Relaxed structures: LiIO3

In LiIO3, every I atom was replaced by Nb or Ta. Each began in the structure of LiIO3, and the atoms and the lattice relaxed within its symmetry.

LiNbO3 (P63), relaxed in PBEsol (Quantum ESPRESSO):
{"group": "P6_3", "cell": {"a": 4.98, "c": 4.594}, "sites": [["Li", "2a", 0, 0, 0.0804], ["Nb", "2b", "1/3", "2/3", 0.0344], ["O", "6c", 0.001, 0.6593, 0.8252]]}

LiNbO3 (P63), relaxed in PBE (SIESTA):
{"group": "P6_3", "cell": {"a": 5.049, "c": 4.657}, "sites": [["Li", "2a", 0, 0, 0.0824], ["Nb", "2b", "1/3", "2/3", 0.0291], ["O", "6c", 0.0022, 0.6591, 0.8264]]}

LiTaO3 (P6322), relaxed in PBEsol (Quantum ESPRESSO):
{"group": "P6_322", "cell": {"a": 4.971, "c": 4.562}, "sites": [["Li", "2b", 0, 0, 0.25], ["O", "6g", 0, 0.3423, 0], ["Ta", "2d", "1/3", "2/3", 0.75]]}

LiTaO3 (P6322), relaxed in PBE (VASP):
{"group": "P6_322", "cell": {"a": 5.022, "c": 4.606}, "sites": [["Li", "2b", 0, 0, 0.25], ["O", "6g", 0, 0.3439, 0], ["Ta", "2d", "1/3", "2/3", 0.75]]}

LiTaO3 (P6322), relaxed in r2SCAN (VASP):
{"group": "P6_322", "cell": {"a": 4.979, "c": 4.565}, "sites": [["Li", "2b", 0, 0, 0.25], ["O", "6g", 0, 0.342, 0], ["Ta", "2d", "1/3", "2/3", 0.75]]}
